Relaxed structures from a DFT study of As on O's site in WO3 (P21/c)

They can include metastable forms and reference structures, such as a clean host or a free molecule. Learned potentials proposed many of the starting structures, and made any amorphous part.

A periodic cell (AsO47W16, charge +3), relaxed in r2SCAN:
64
Lattice="0 -10.3897 0 10.5708 0 0.0118 5.0934 -5.1948 7.7434" pbc="T T T"
O 1.324 -3.632 0.004
O 1.046 -8.675 0.136
O 3.99 -6.755 0.108
O 4.039 -1.65 0.096
O 9.282 -1.561 0.121
As 0.631 -6.889 0.563
O 2.354 -10.756 1.573
O 7.691 -5.459 1.583
O 4.974 -10.177 1.707
W 6.42 -9.074 1.72
W 6.544 -3.996 1.692
W 1.148 -3.797 1.744
O 7.636 -10.615 1.806
O 5.05 -4.988 1.8
O 10.292 -4.95 1.78
O 10.266 -10.154 1.9
W 1.32 -9.397 1.887
O 2.431 -5.356 1.856
O 2.711 -8.018 2.144
W 4.026 -1.472 2.14
W 9.032 -11.714 2.237
O 8.173 -8.056 2.153
O 5.467 -7.558 2.152
W 3.798 -6.505 2.235
W 9.074 -6.525 2.214
O 8.122 -2.899 2.152
O 2.868 -2.842 2.189
O 10.772 -2.306 2.174
O 5.56 -2.386 2.28
O 6.522 -9.349 3.844
O 11.786 -9.309 3.831
O 6.611 -4.26 3.835
O 3.796 -11.326 3.855
O 9.212 -6.242 3.931
O 11.795 -4.157 3.871
O 9.091 -11.483 3.97
O 3.878 -6.289 3.969
O 4.895 -13.213 5.459
W 6.4 -3.805 5.516
O 12.856 -12.768 5.631
W 6.618 -9.092 5.579
W 11.647 -8.933 5.631
O 10.13 -8.014 5.6
O 7.576 -7.55 5.608
W 11.877 -3.938 5.607
O 10.2 -13.257 5.697
O 7.555 -12.81 5.702
O 4.916 -8.058 5.702
O 12.828 -7.585 5.67
W 14.333 -11.524 5.837
O 5.324 -10.616 5.918
O 10.639 -10.603 6.023
O 7.967 -10.224 6.022
O 13.264 -5.04 6.02
W 9.234 -11.768 6.107
O 13.218 -10.17 6.094
W 14.542 -6.556 6.129
W 9.072 -6.353 6.129
O 5.368 -5.401 6.074
O 10.619 -5.419 6.05
O 7.928 -4.981 6.197
O 11.704 -14.022 7.739
O 14.556 -12.027 7.709
O 11.605 -8.784 7.718

A periodic cell (AsO47W16, charge +2, atomic moments summing to 1 μB), relaxed in r2SCAN:
64
Lattice="0 -10.3897 0 10.5708 0 0.0118 5.0934 -5.1948 7.7434" pbc="T T T"
O 3.924 -6.837 0.083
O 9.37 -6.82 0.099
O 4.01 -1.585 0.051
O 9.261 -1.622 0.051
O 2.394 -10.591 1.641
W 1.241 -9.197 1.598
O 7.662 -10.655 1.674
O 10.246 -10.102 1.654
W 6.576 -9.189 1.658
O 7.574 -5.412 1.689
O 4.949 -4.907 1.657
W 1.239 -3.841 1.673
W 6.539 -3.744 1.696
O 5.005 -10.168 1.752
O 2.199 -5.623 1.827
O 10.298 -5.028 1.778
O 8.134 -8.052 2.083
O 5.514 -7.573 2.146
W 8.988 -6.42 2.103
O 2.797 -2.841 2.09
O 10.74 -2.367 2.101
W 3.895 -11.685 2.196
W 9.195 -11.694 2.193
W 4.128 -6.446 2.15
O 8.088 -2.82 2.191
O 5.45 -2.332 2.205
O 2.715 -7.965 2.361
As 11.883 -6.85 2.954
O 6.546 -9.402 3.79
O 11.702 -9.385 3.797
O 6.467 -4.245 3.786
O 11.787 -4.137 3.813
O 3.791 -11.395 3.914
O 9.193 -11.371 3.903
O 9.127 -6.267 3.851
O 3.977 -6.153 3.881
O 4.907 -13.216 5.539
O 7.603 -12.818 5.507
W 6.469 -9.02 5.505
W 11.73 -9.04 5.542
W 6.453 -3.82 5.496
W 11.736 -3.813 5.546
O 10.188 -13.216 5.593
O 12.892 -12.823 5.633
O 4.942 -8.017 5.553
O 10.211 -8.032 5.609
O 12.924 -7.685 5.571
O 7.612 -7.627 5.576
O 5.349 -10.613 5.987
O 7.946 -10.255 6.031
O 10.634 -5.42 5.983
O 13.224 -5.076 5.998
O 7.945 -5.035 6.021
W 9.124 -11.636 6.102
W 14.435 -11.63 6.099
O 10.626 -10.616 6.097
O 13.217 -10.271 6.086
W 9.13 -6.425 6.076
W 14.439 -6.427 6.084
O 5.357 -5.389 6.082
O 11.666 -14.039 7.685
O 6.403 -13.876 7.678
O 6.41 -8.86 7.685
O 11.69 -8.722 7.716

A periodic cell (AsO47W16, charge +5), relaxed in r2SCAN:
64
Lattice="0 -10.3897 0 10.5708 0 0.0118 5.0934 -5.1948 7.7434" pbc="T T T"
O 3.78 -6.762 0.121
O 6.639 -3.491 0.057
O 9.202 -1.469 0.12
O 4.013 -1.715 0.177
O 2.391 -10.54 1.644
O 5.003 -10.183 1.637
W 1.399 -9.08 1.629
W 9.229 -6.633 1.561
O 10.249 -4.949 1.589
W 6.375 -9.012 1.672
O 7.738 -5.353 1.742
O 5.004 -4.97 1.681
W 11.68 -3.822 1.705
O 7.694 -10.486 1.838
O 2.38 -5.295 1.85
W 6.508 -4.026 1.773
O 10.251 -9.918 1.915
W 9.03 -1.365 2.025
O 8.043 -7.872 2.117
O 5.365 -7.52 2.111
O 10.713 -2.275 2.116
W 3.957 -11.81 2.157
W 3.766 -6.434 2.246
O 10.682 -7.455 2.261
O 8.052 -2.785 2.31
O 2.757 -2.724 2.264
O 5.456 -2.392 2.321
O 2.709 -7.96 2.357
As 9.715 -9.367 3.63
O 6.434 -9.257 3.831
O 6.532 -4.297 3.823
O 11.626 -4.129 3.824
O 3.853 -11.172 3.885
O 9.328 -11.147 3.882
O 11.526 -9.436 4.013
O 3.905 -6.12 3.973
O 5.002 -13.16 5.426
O 7.645 -12.772 5.456
O 12.893 -12.755 5.463
W 6.482 -8.868 5.538
O 7.679 -7.495 5.475
W 6.692 -3.883 5.526
W 11.694 -3.703 5.527
O 12.927 -7.585 5.614
O 10.173 -13.103 5.65
W 4.037 -11.685 5.67
O 10.207 -7.983 5.66
O 4.95 -7.884 5.687
W 11.948 -9.038 5.85
O 5.336 -10.528 6.018
O 7.912 -10.15 6
O 8.024 -5.04 5.989
O 13.2 -4.966 6.024
O 13.249 -10.224 6.103
W 14.44 -6.26 6.069
O 10.594 -5.374 6.054
O 5.342 -5.264 6.124
W 9.106 -11.535 6.181
W 9.253 -6.537 6.22
O 10.578 -10.513 6.28
O 14.376 -12.214 7.598
O 6.456 -13.877 7.678
O 11.678 -13.941 7.699
O 6.464 -8.709 7.737

A periodic cell (AsO47W16, charge +1), relaxed in r2SCAN:
64
Lattice="0 -10.3897 0 10.5708 0 0.0118 5.0934 -5.1948 7.7434" pbc="T T T"
O 9.322 -6.832 0.039
O 4.062 -1.65 0.007
O 3.734 -6.948 0.109
O 9.103 -1.649 0.055
O 6.634 -3.438 0.163
O 10.363 -10.204 1.303
O 2.518 -10.538 1.399
W 1.28 -9.255 1.467
O 5.083 -10.222 1.642
W 6.496 -9.078 1.649
W 1.226 -3.908 1.643
O 7.768 -5.337 1.718
O 5.051 -5.06 1.717
O 10.38 -5.048 1.687
O 7.744 -10.507 1.77
O 2.455 -5.376 1.788
W 6.512 -4.098 1.949
W 9.144 -11.74 2.042
O 10.755 -2.372 2
O 5.381 -7.591 2.078
O 2.788 -2.762 2.115
W 3.983 -11.782 2.165
O 8.035 -7.937 2.163
O 10.743 -7.696 2.22
W 9.296 -6.63 2.212
W 3.768 -6.632 2.256
O 5.465 -2.405 2.329
O 2.7 -8.07 2.356
O 8.094 -2.715 2.429
O 9.716 -11.003 3.726
O 3.748 -11.26 3.835
O 6.452 -9.331 3.79
O 11.764 -4.13 3.808
As 11.477 -10.375 3.904
O 9.187 -6.179 3.918
O 6.503 -4.304 3.883
O 3.923 -6.202 3.968
O 4.904 -13.143 5.434
O 7.641 -12.753 5.375
W 6.542 -9.068 5.519
O 12.854 -7.627 5.546
W 11.819 -3.852 5.539
W 6.44 -14.059 5.617
O 10.232 -13.112 5.615
O 12.898 -12.769 5.56
O 10.161 -8.026 5.577
O 7.593 -7.585 5.552
O 4.938 -7.979 5.656
O 7.954 -10.263 5.887
O 5.319 -10.569 5.968
W 11.669 -8.859 6.037
O 10.592 -5.337 6.002
O 13.209 -5.041 5.967
W 14.366 -11.558 6.089
W 14.508 -6.456 6.056
W 9.075 -6.349 6.061
O 7.911 -4.987 6.125
W 9.181 -11.685 6.206
O 13.209 -10.181 6.188
O 5.303 -5.323 6.17
O 10.521 -10.551 6.512
O 6.444 -13.651 7.556
O 11.732 -13.965 7.668
O 6.473 -8.866 7.654

A periodic cell (AsO47W16, charge +3), relaxed in r2SCAN:
64
Lattice="0 -10.3897 0 10.5708 0 0.0118 5.0934 -5.1948 7.7434" pbc="T T T"
O 3.924 -6.874 0.044
O 9.264 -1.62 0.034
O 9.406 -6.888 0.059
O 4.043 -1.604 0.08
W 1.268 -9.079 1.528
W 6.619 -9.211 1.646
O 7.729 -5.318 1.601
W 1.341 -4.016 1.642
O 7.786 -10.584 1.703
O 2.435 -10.471 1.671
O 5.075 -10.21 1.72
O 10.402 -10.192 1.734
O 2.553 -5.349 1.7
O 10.435 -5.13 1.711
O 5.086 -5.02 1.663
W 6.429 -3.857 1.784
O 8.084 -7.949 2.122
O 5.483 -7.613 2.125
O 2.78 -2.722 2.147
O 10.778 -2.449 2.096
W 3.874 -11.67 2.22
O 2.736 -7.987 2.246
W 3.972 -6.642 2.213
W 9.069 -6.411 2.169
O 8.076 -2.825 2.198
W 9.264 -1.46 2.173
O 5.444 -2.378 2.288
O 10.757 -7.763 2.608
O 6.554 -9.374 3.81
O 6.544 -4.333 3.776
O 11.826 -4.185 3.811
O 9.267 -11.454 3.892
O 3.833 -11.329 3.929
O 3.985 -6.203 3.911
O 9.049 -6.1 3.893
As 10.126 -8.95 4.001
O 4.93 -13.273 5.454
O 7.614 -12.831 5.455
W 6.485 -8.998 5.521
O 10.192 -7.97 5.536
O 12.915 -7.653 5.485
W 6.54 -3.857 5.481
W 11.764 -3.813 5.525
O 10.22 -13.216 5.581
O 12.915 -12.8 5.605
O 4.932 -8.036 5.574
O 7.626 -7.588 5.593
O 5.367 -10.637 6.003
O 7.961 -10.268 5.985
W 11.953 -9.057 5.955
O 10.637 -5.395 6.022
O 13.261 -5.064 5.992
W 14.555 -11.775 6.075
W 9.16 -11.637 6.095
O 13.272 -10.264 6.053
W 9.135 -6.379 6.13
W 14.484 -6.397 6.067
O 5.407 -5.395 6.097
O 7.953 -4.98 6.139
O 10.642 -10.583 6.166
O 6.344 -13.789 7.612
O 11.729 -14.044 7.676
O 6.446 -8.858 7.67
O 11.595 -8.57 7.743

A periodic cell (AsO47W16, charge +2, atomic moments summing to 0.6 μB), relaxed in r2SCAN:
64
Lattice="0 -10.3897 0 10.5708 0 0.0118 5.0934 -5.1948 7.7434" pbc="T T T"
O 9.327 -6.855 0.025
O 4.048 -1.644 0.017
O 3.734 -6.948 0.111
O 9.107 -1.65 0.067
O 6.624 -3.408 0.194
O 10.371 -10.205 1.28
O 2.512 -10.537 1.413
W 1.282 -9.244 1.43
O 5.098 -10.242 1.645
W 1.195 -3.893 1.637
W 6.456 -9.05 1.655
O 7.769 -5.349 1.698
O 5.048 -5.068 1.716
O 10.368 -5.051 1.675
O 7.767 -10.512 1.841
O 2.44 -5.383 1.8
W 6.512 -4.118 1.975
O 10.759 -2.37 2.013
W 9.12 -1.341 2.009
O 5.386 -7.585 2.068
O 2.782 -2.78 2.12
W 3.976 -11.806 2.174
O 8.041 -7.948 2.154
O 10.76 -7.703 2.195
W 3.732 -6.619 2.247
W 9.295 -6.642 2.203
O 5.463 -2.423 2.348
O 2.699 -8.082 2.353
O 8.111 -2.733 2.419
O 3.731 -11.262 3.836
O 9.746 -11.01 3.756
O 6.441 -9.325 3.787
O 11.748 -4.142 3.8
As 11.395 -10.235 3.88
O 9.19 -6.208 3.904
O 6.511 -4.358 3.874
O 3.914 -6.228 3.961
O 7.654 -12.762 5.348
O 4.922 -13.136 5.412
O 12.897 -12.788 5.547
W 6.553 -9.088 5.516
W 11.821 -3.876 5.529
W 6.454 -14.052 5.588
O 10.235 -13.12 5.627
O 10.173 -8.028 5.608
O 7.6 -7.603 5.552
O 12.854 -7.636 5.567
O 4.938 -7.976 5.658
O 7.952 -10.279 5.877
O 5.302 -10.562 5.969
W 14.521 -6.463 6.046
O 10.583 -5.344 5.997
O 13.21 -5.061 5.952
W 14.358 -11.566 6.082
W 11.681 -8.852 6.107
W 9.069 -6.359 6.069
O 7.901 -4.997 6.107
W 9.203 -11.688 6.209
O 13.182 -10.199 6.197
O 5.3 -5.323 6.156
O 10.53 -10.55 6.536
O 6.461 -13.674 7.525
O 11.74 -14.002 7.673
O 6.466 -8.868 7.652

A periodic cell (AsO47W16, charge +5), relaxed in r2SCAN:
64
Lattice="0 -10.3897 0 10.5708 0 0.0118 5.0934 -5.1948 7.7434" pbc="T T T"
O 9.442 -6.772 0.06
O 4.058 -1.468 0.083
O 6.768 -3.466 0.152
O 7.718 -10.607 1.531
O 10.34 -10.166 1.565
W 6.574 -9.223 1.568
W 1.123 -9 1.557
O 2.509 -5.427 1.636
O 7.725 -5.375 1.734
O 5.054 -4.996 1.742
W 1.373 -4.069 1.703
O 5.032 -10.172 1.82
O 10.41 -5.031 1.825
W 9.279 -1.526 1.911
O 2.32 -10.48 1.951
O 8.123 -8.036 2.003
W 6.382 -3.867 2.066
O 2.816 -2.771 2.061
O 10.81 -2.399 2.134
W 3.748 -11.591 2.222
O 2.823 -8.026 2.173
O 5.523 -7.613 2.22
W 3.994 -6.683 2.218
W 9.073 -6.461 2.175
O 8.146 -2.856 2.223
O 5.457 -2.366 2.243
O 10.807 -7.637 2.312
O 9.12 -11.217 3.721
O 11.961 -4.172 3.799
O 6.879 -9.415 3.869
O 9.087 -6.32 3.929
O 3.875 -6.183 3.925
O 6.566 -4.266 3.878
O 3.84 -11.429 3.954
As 8.708 -9.466 4.071
O 10.207 -13.197 5.378
O 4.903 -8.019 5.421
O 7.656 -12.716 5.53
O 12.878 -7.612 5.536
W 11.775 -3.806 5.508
O 4.974 -13.242 5.551
O 12.895 -12.784 5.669
W 6.358 -8.945 5.73
O 10.281 -8.082 5.722
O 7.608 -7.589 5.709
W 6.695 -3.83 5.663
O 8.233 -10.096 5.784
O 5.448 -10.615 5.942
O 10.786 -10.602 5.862
O 10.677 -5.405 5.92
W 9.32 -11.678 6.033
W 14.443 -6.314 5.965
O 8.024 -4.977 6.032
W 4.002 -11.781 6.05
O 13.321 -10.205 6.072
W 9.28 -6.548 6.084
O 5.384 -5.39 6.07
O 13.27 -4.983 6.079
W 11.969 -9.004 6.178
O 11.529 -14.001 7.616
O 6.426 -13.797 7.605
O 9.203 -11.961 7.738
O 6.393 -8.882 7.652
O 14.39 -6.891 7.717

A periodic cell (AsO47W16, charge +4, atomic moments summing to 1 μB), relaxed in r2SCAN:
64
Lattice="0 -10.3897 0 10.5708 0 0.0118 5.0934 -5.1948 7.7434" pbc="T T T"
O 9.087 -6.614 0.038
O 9.266 -1.675 0.018
O 3.768 -1.489 0.005
O 6.935 -3.595 0.079
W 1.3 -9.148 1.549
O 7.73 -10.482 1.609
O 5.045 -10.171 1.615
O 10.423 -10.187 1.584
W 6.409 -8.998 1.61
O 5.073 -5.008 1.603
W 1.148 -3.835 1.642
O 2.459 -5.305 1.665
O 10.35 -5.028 1.673
O 5.477 -2.373 1.909
O 2.461 -10.469 1.992
O 7.736 -5.328 1.955
W 6.502 -4.033 1.977
W 9.034 -11.647 2.149
O 8.065 -7.953 2.139
O 10.798 -7.651 2.111
O 5.415 -7.536 2.133
W 3.958 -11.773 2.189
W 9.266 -6.61 2.207
W 3.759 -6.483 2.221
O 2.764 -2.738 2.195
O 10.696 -2.37 2.187
O 2.719 -7.943 2.336
O 8.018 -2.715 2.323
O 6.488 -9.454 3.796
O 6.228 -4.107 3.844
O 4.115 -11.514 3.913
O 9.156 -11.181 3.855
O 9.322 -6.312 3.928
O 3.892 -6.048 3.913
O 11.832 -4.289 3.866
As 11.543 -11.708 4.557
O 10.371 -12.961 5.278
O 7.612 -12.771 5.471
O 12.797 -12.67 5.493
W 6.439 -9.082 5.491
O 4.928 -7.962 5.48
O 7.601 -7.616 5.488
O 12.851 -7.488 5.538
O 13.203 -10.137 5.606
W 11.784 -4.109 5.608
W 6.447 -3.897 5.627
O 10.263 -8.051 5.732
O 4.918 -13.159 5.805
O 10.777 -10.628 5.846
O 7.948 -5.009 5.774
W 8.959 -11.663 6.035
W 9.007 -6.533 6.022
W 14.449 -11.637 6.064
O 5.321 -10.523 6.093
O 7.979 -10.153 6.088
W 11.856 -8.885 6.089
W 14.497 -6.507 6.058
O 5.376 -5.367 6.123
O 10.588 -5.376 6.057
O 13.314 -4.942 6.09
O 6.692 -13.982 7.609
O 11.612 -13.863 7.623
O 9.042 -12.056 7.723
O 6.356 -8.688 7.678

A periodic cell (AsO47W16, charge +7), relaxed in r2SCAN:
64
Lattice="0 -10.3897 0 10.5708 0 0.0118 5.0934 -5.1948 7.7434" pbc="T T T"
O 9.133 -6.885 0.029
O 9.322 -1.646 0.038
O 3.989 -6.851 0.094
O 10.478 -10.133 1.431
O 7.815 -10.516 1.539
W 1.216 -8.946 1.467
W 6.604 -9.212 1.64
O 5.126 -10.22 1.716
O 2.536 -5.397 1.747
O 7.768 -5.407 1.743
O 5.109 -5.039 1.723
O 10.424 -5.005 1.683
W 1.452 -4.012 1.738
O 2.448 -10.455 1.803
W 6.423 -3.875 1.935
W 9.316 -1.404 1.986
O 10.856 -7.552 2.148
O 5.446 -2.405 2.145
W 3.797 -11.593 2.204
W 9.233 -6.355 2.222
O 2.8 -2.768 2.193
O 8.121 -2.706 2.24
O 10.794 -2.378 2.205
O 2.862 -8.031 2.279
O 5.617 -7.608 2.302
W 4.05 -6.701 2.29
O 8.398 -8.207 2.663
O 9.304 -10.775 3.695
O 11.808 -4.29 3.833
O 6.553 -4.23 3.817
O 3.882 -11.368 3.922
O 9.268 -6.035 3.926
O 6.836 -9.562 3.996
O 3.953 -6.195 3.982
As 8.628 -9.175 4.232
O 10.233 -8.463 5.011
O 7.879 -7.778 5.301
O 7.669 -12.721 5.409
W 6.496 -14.056 5.536
O 10.184 -13.279 5.491
O 4.93 -13.156 5.494
O 12.807 -12.848 5.556
O 4.98 -8.011 5.561
O 12.846 -7.589 5.571
W 11.621 -4.033 5.552
W 6.24 -9.205 5.832
O 13.247 -10.178 5.913
O 8.238 -10.123 5.879
W 14.189 -11.83 6.048
W 11.846 -8.987 5.992
W 8.993 -6.402 6.048
W 14.478 -6.306 6.04
O 10.683 -5.578 6.03
O 10.791 -10.75 6.119
O 5.319 -10.666 6.097
O 5.371 -5.308 6.097
O 7.931 -5.006 6.081
O 13.265 -4.988 6.087
W 9.292 -11.706 6.154
O 6.53 -13.706 7.53
O 11.661 -13.937 7.694
O 6.581 -8.813 7.668
O 11.681 -8.686 7.732
O 9.011 -6.841 7.739

A periodic cell (AsO47W16, charge +6, atomic moments summing to 0.8 μB), relaxed in r2SCAN:
64
Lattice="0 -10.3897 0 10.5708 0 0.0118 5.0934 -5.1948 7.7434" pbc="T T T"
O 4.066 -6.774 0.013
O 9.338 -6.85 0.05
O 6.759 -3.478 0.116
O 4.026 -1.572 0.055
O 10.376 -10.165 1.444
O 7.711 -10.608 1.499
W 1.152 -9.003 1.51
W 6.558 -9.239 1.569
O 5.03 -10.183 1.71
O 2.516 -5.413 1.66
O 7.73 -5.443 1.739
O 5.077 -5.001 1.717
O 10.415 -5.049 1.761
W 1.386 -4.067 1.768
W 9.294 -1.508 1.835
O 2.344 -10.484 1.927
W 6.398 -3.86 2.03
O 2.809 -2.78 2.135
W 3.753 -11.604 2.217
O 2.858 -8.025 2.172
O 5.569 -7.603 2.219
W 4.026 -6.69 2.207
W 9.126 -6.45 2.192
O 8.148 -2.82 2.216
O 5.461 -2.373 2.212
O 10.8 -2.392 2.157
O 8.229 -8.174 2.284
O 10.828 -7.656 2.292
O 9.184 -11.053 3.653
O 11.888 -4.228 3.808
O 3.904 -11.394 3.934
O 6.772 -9.5 3.878
O 3.909 -6.174 3.919
O 9.168 -6.222 3.92
O 6.57 -4.265 3.853
As 8.535 -9.433 4.039
O 10.199 -13.201 5.403
O 4.995 -13.217 5.548
O 7.68 -12.719 5.457
O 4.893 -8.018 5.453
O 12.876 -7.578 5.547
W 11.749 -3.815 5.526
O 12.888 -12.794 5.582
O 10.264 -8.122 5.572
O 7.626 -7.626 5.603
W 6.71 -3.821 5.626
O 8.207 -10.1 5.767
W 6.317 -8.957 5.829
O 10.77 -10.622 5.94
W 14.451 -6.285 5.928
O 5.41 -10.603 6.042
O 13.294 -10.203 5.999
O 10.678 -5.419 6.008
O 8.027 -5.006 6.015
W 14.53 -11.8 6.059
W 9.313 -11.67 6.056
W 11.957 -8.982 6.132
W 9.259 -6.558 6.07
O 5.387 -5.365 6.065
O 13.275 -4.965 6.078
O 11.625 -13.924 7.632
O 6.494 -13.759 7.574
O 6.43 -8.804 7.687
O 14.4 -6.904 7.698

A periodic cell (AsO47W16, charge +1), relaxed in r2SCAN:
64
Lattice="0 -10.3897 0 10.5708 0 0.0118 5.0934 -5.1948 7.7434" pbc="T T T"
O 9.269 -6.72 0.032
O 4.064 -1.516 0.032
O 3.792 -6.904 0.099
O 9.222 -1.633 0.092
O 10.351 -10.204 1.65
W 1.283 -9.179 1.648
O 5.056 -5.008 1.603
W 6.542 -3.977 1.62
O 2.475 -10.552 1.697
W 6.54 -9.179 1.689
O 2.442 -5.358 1.736
O 7.744 -5.34 1.719
W 1.253 -3.974 1.692
O 7.737 -10.551 1.78
O 5.043 -10.18 1.801
O 10.328 -4.989 1.775
O 8.07 -7.972 2.105
O 5.478 -7.572 2.12
O 10.754 -7.594 2.146
O 2.819 -2.788 2.104
O 5.5 -2.376 2.138
W 3.952 -11.786 2.202
W 3.943 -6.573 2.22
W 9.226 -6.59 2.194
O 8.086 -2.772 2.22
O 10.786 -2.37 2.203
W 9.232 -11.776 2.269
O 2.771 -7.976 2.354
O 11.684 -9.574 3.837
O 6.455 -4.205 3.8
O 3.87 -11.441 3.931
O 6.538 -9.298 3.875
O 9.174 -6.273 3.931
O 4.054 -6.061 3.901
O 11.874 -4.143 3.87
O 9.233 -11.369 3.984
As 12.302 -6.952 4.96
O 7.576 -12.779 5.499
W 6.402 -3.825 5.506
O 10.14 -13.347 5.625
O 4.896 -13.225 5.596
W 11.457 -9.299 5.553
W 6.357 -8.988 5.591
O 10.005 -8.243 5.601
O 4.852 -7.979 5.576
W 11.72 -3.783 5.592
O 12.812 -12.717 5.653
O 7.549 -7.519 5.704
O 10.976 -5.746 5.867
O 5.376 -10.592 5.991
O 13.272 -10.11 5.984
W 9.062 -6.45 6.043
O 8.154 -4.92 5.991
W 8.974 -11.678 6.139
W 14.363 -11.558 6.055
O 7.99 -10.178 6.095
O 5.613 -5.451 6.091
W 14.5 -6.263 6.196
O 13.445 -4.815 6.204
O 10.671 -10.877 6.257
O 11.704 -8.804 7.636
O 11.621 -14.095 7.688
O 6.492 -13.948 7.692
O 6.35 -8.803 7.707

A periodic cell (AsO47W16, charge +3), relaxed in r2SCAN:
64
Lattice="0 -10.3897 0 10.5708 0 0.0118 5.0934 -5.1948 7.7434" pbc="T T T"
O 3.882 -6.793 0.03
O 9.293 -6.774 0.026
O 6.777 -3.586 0.065
O 10.322 -10.201 1.575
W 1.257 -9.231 1.631
W 6.443 -9.064 1.638
W 1.133 -3.847 1.629
O 2.43 -10.596 1.703
O 7.715 -10.578 1.74
O 5.035 -10.193 1.693
O 5.043 -4.993 1.685
O 10.315 -4.998 1.714
O 2.413 -5.387 1.765
O 7.72 -5.421 1.775
W 6.542 -4.087 1.927
O 5.468 -7.533 2.03
O 10.724 -2.315 1.997
O 8.113 -8.033 2.084
O 10.825 -7.597 2.127
W 3.77 -6.55 2.113
O 2.802 -2.819 2.062
O 5.514 -2.387 2.11
W 3.957 -11.821 2.173
O 2.83 -8.039 2.189
W 9.27 -6.653 2.178
W 9.099 -11.68 2.261
O 8.109 -2.782 2.325
O 6.488 -9.346 3.785
O 11.84 -9.302 3.838
O 11.754 -4.076 3.778
O 3.887 -11.488 3.895
O 9.281 -11.247 3.945
O 9.16 -6.304 3.896
O 3.927 -6.228 3.911
O 6.469 -4.228 3.881
O 7.595 -12.659 5.453
W 6.345 -9.104 5.511
O 4.834 -8.017 5.508
W 11.61 -3.862 5.51
O 10.178 -13.132 5.567
O 12.872 -12.781 5.63
W 11.871 -9.266 5.586
O 7.53 -7.583 5.6
W 6.709 -3.8 5.64
O 4.951 -13.29 5.656
O 10.246 -8.04 5.67
W 4.047 -6.292 5.844
O 5.377 -10.643 5.919
O 10.595 -5.384 5.868
O 13.254 -5.075 5.885
W 14.453 -11.866 6.024
O 7.999 -10.136 6
O 13.392 -10.105 5.962
W 9.107 -6.661 5.991
O 8.048 -4.934 5.958
W 9.121 -11.541 6.078
O 10.693 -10.576 6.204
O 5.489 -5.413 6.235
As 12.189 -7.1 7.183
O 14.036 -6.975 7.549
O 11.684 -14.069 7.638
O 6.351 -8.847 7.635
O 6.539 -13.94 7.666
O 9.084 -6.761 7.74

A periodic cell (AsO47W16, charge +2, atomic moments summing to 1 μB), relaxed in r2SCAN:
64
Lattice="0 -10.3897 0 10.5708 0 0.0118 5.0934 -5.1948 7.7434" pbc="T T T"
O 4.003 -1.573 0.042
O 9.316 -6.779 0.058
O 3.8 -6.707 0.054
O 9.075 -1.537 0.083
O 2.422 -10.551 1.725
O 5.028 -10.167 1.698
O 10.298 -10.17 1.718
W 1.23 -9.162 1.671
W 6.549 -9.198 1.664
O 7.716 -5.344 1.702
O 5.033 -4.97 1.689
O 10.331 -4.988 1.728
W 1.257 -3.975 1.677
W 6.526 -3.949 1.674
O 7.699 -10.581 1.885
O 2.443 -5.345 1.879
O 5.508 -7.543 1.975
O 10.77 -2.334 2.025
O 8.074 -7.984 2.143
W 3.921 -11.756 2.23
O 2.815 -7.988 2.162
O 10.756 -7.57 2.206
W 3.955 -6.605 2.2
W 9.194 -6.571 2.206
O 2.8 -2.766 2.169
O 5.484 -2.358 2.195
W 9.222 -11.792 2.254
O 8.087 -2.804 2.266
O 6.412 -9.269 3.828
O 11.66 -3.949 3.843
O 3.875 -11.369 3.946
O 11.84 -9.396 3.912
O 9.131 -6.199 3.926
O 6.479 -4.257 3.867
O 9.31 -11.45 3.986
O 4.005 -6.379 3.959
As 12.065 -6.539 4.814
O 7.539 -12.738 5.529
W 11.692 -14.092 5.592
O 4.916 -13.223 5.605
W 6.451 -9.09 5.564
O 10.254 -8.004 5.586
O 7.543 -7.546 5.63
O 13.208 -5.151 5.632
W 6.488 -3.875 5.567
O 12.853 -12.714 5.659
W 11.708 -9.277 5.659
O 4.81 -8.071 5.721
O 10.124 -13.252 5.776
O 8.007 -10.122 5.908
O 10.841 -5.59 5.89
O 5.413 -10.625 6.01
O 8.046 -4.95 6.041
W 8.98 -11.67 6.071
W 14.478 -11.684 6.081
O 10.657 -10.673 6.117
O 13.322 -10.109 6.08
W 9.034 -6.522 6.063
W 14.542 -6.496 6.14
O 5.4 -5.421 6.19
O 11.818 -14.173 7.652
O 6.414 -13.952 7.706
O 6.473 -8.873 7.686
O 11.732 -8.715 7.7

A periodic cell (AsO47W16, charge +5), relaxed in r2SCAN:
64
Lattice="0 -10.3897 0 10.5708 0 0.0118 5.0934 -5.1948 7.7434" pbc="T T T"
O 4.026 -6.562 0.011
O 9.122 -1.526 0.014
O 9.369 -7.002 0.071
O 6.671 -3.616 0.058
O 2.501 -10.694 1.466
O 4.977 -10.222 1.59
W 1.332 -9.292 1.622
O 7.706 -5.532 1.648
W 1.088 -3.855 1.625
O 10.384 -10.233 1.748
W 6.364 -9.03 1.656
O 2.385 -5.351 1.747
O 10.289 -5.073 1.668
O 7.669 -10.542 1.778
O 5.482 -2.309 1.786
O 5.045 -4.968 1.928
W 6.638 -4.174 1.907
O 2.832 -8.05 1.992
O 5.432 -7.529 2.091
W 9.34 -6.755 2.077
O 2.797 -2.801 2.073
O 10.684 -2.379 2.064
W 3.894 -11.79 2.232
W 9.037 -11.672 2.203
O 8.111 -8.047 2.162
O 10.837 -7.687 2.248
W 3.729 -6.495 2.182
O 8.041 -2.813 2.243
O 12.126 -9.501 3.79
O 6.33 -9.358 3.799
O 11.701 -4.094 3.792
O 3.893 -11.449 3.93
O 9.143 -11.331 3.919
O 3.697 -6.326 3.934
O 9.185 -6.273 3.895
O 6.671 -4.254 3.903
O 4.909 -13.311 5.478
W 12.069 -9.296 5.53
W 6.172 -9.134 5.526
O 7.476 -7.568 5.515
W 11.558 -3.862 5.516
O 10.252 -12.98 5.595
O 7.605 -12.767 5.642
O 12.869 -12.732 5.622
O 4.703 -8.06 5.584
W 6.519 -3.789 5.642
W 8.831 -6.405 5.701
O 12.328 -7.493 5.756
O 10.535 -10.201 5.925
O 10.495 -5.305 5.893
W 9.08 -11.445 6.039
O 5.35 -10.716 5.963
O 7.869 -10.133 5.966
W 14.374 -6.317 6.042
O 5.342 -5.434 6.02
O 13.193 -4.947 5.951
W 14.395 -11.905 6.072
O 13.471 -10.186 6.169
O 7.924 -5.001 6.319
O 9.67 -7.434 7.015
O 6.297 -8.807 7.634
O 6.309 -13.988 7.666
O 11.651 -13.992 7.677
As 11.338 -7.041 7.672
